Relaxed structures: MgZn5O6

A uniaxial stress strained MgZn5O6 along [11-20]. Positive strain is tensile. Indices refer to the conventional cell of the ordered crystal (P-3m1). On the cubic axes of the simpler crystal in which Mg and Zn aren't told apart, [11-20] is of the type <110>. The atoms and the rest of the lattice relaxed, so that the only stress is the imposed one.

MgZn5O6 (P-3m1), -1% uniaxial strain along [11-20], relaxed in PBE (VASP):
{"group": "C2/m", "cell": {"a": 5.318, "b": 3.028, "c": 15.0, "beta": 90.3}, "sites": [["Mg", "2a", 0, 0, 0], ["O", "4i", 0.0007, 0, 0.7519], ["O", "4i", 0.1668, 0.5, 0.584], ["O", "4i", 0.1676, 0.5, 0.0793], ["Zn", "2c", 0, 0, 0.5], ["Zn", "4i", 0.1663, 0.5, 0.3321], ["Zn", "4i", 0.1675, 0.5, 0.8357]]}

MgZn5O6 (P-3m1), -2% uniaxial strain along [11-20], relaxed in PBE (VASP):
{"group": "C2/m", "cell": {"a": 5.339, "b": 2.997, "c": 15.037, "beta": 90.58}, "sites": [["Mg", "2a", 0, 0, 0], ["O", "4i", 0.0013, 0, 0.7519], ["O", "4i", 0.1671, 0.5, 0.584], ["O", "4i", 0.1684, 0.5, 0.0792], ["Zn", "2c", 0, 0, 0.5], ["Zn", "4i", 0.1658, 0.5, 0.3321], ["Zn", "4i", 0.1685, 0.5, 0.8357]]}

MgZn5O6 (P-3m1), -3% uniaxial strain along [11-20], relaxed in PBE (VASP):
{"group": "C2/m", "cell": {"a": 5.362, "b": 2.966, "c": 15.077, "beta": 90.85}, "sites": [["Mg", "2a", 0, 0, 0], ["O", "4i", 0.0021, 0, 0.7519], ["O", "4i", 0.1673, 0.5, 0.584], ["O", "4i", 0.1692, 0.5, 0.0791], ["Zn", "2c", 0, 0, 0.5], ["Zn", "4i", 0.1652, 0.5, 0.3321], ["Zn", "4i", 0.1698, 0.5, 0.8357]]}

MgZn5O6 (P-3m1), -3% uniaxial strain along [11-20], other dimensions held, relaxed in PBE (VASP):
{"group": "C2/m", "cell": {"a": 5.297, "b": 2.966, "c": 14.966, "beta": 90.0}, "sites": [["Mg", "2a", 0, 0, 0], ["O", "4i", 0.0015, 0, 0.752], ["O", "4i", 0.1671, 0.5, 0.079], ["O", "4i", 0.1671, 0.5, 0.584], ["Zn", "2c", 0, 0, 0.5], ["Zn", "4i", 0.1657, 0.5, 0.332], ["Zn", "4i", 0.1686, 0.5, 0.8359]]}
